Relaxed structures: GaAs

In GaAs, every As atom was replaced by N or P. Each began in the structure of GaAs, and the atoms and the lattice relaxed within its symmetry.

GaP (F-43m), held on the lattice of GaAs, relaxed in PBEsol (VASP):
{"group": "F-43m", "cell": {"a": 5.663}, "sites": [["Ga", "4a", 0, 0, 0], ["P", "4c", 0.25, 0.25, 0.25]]}
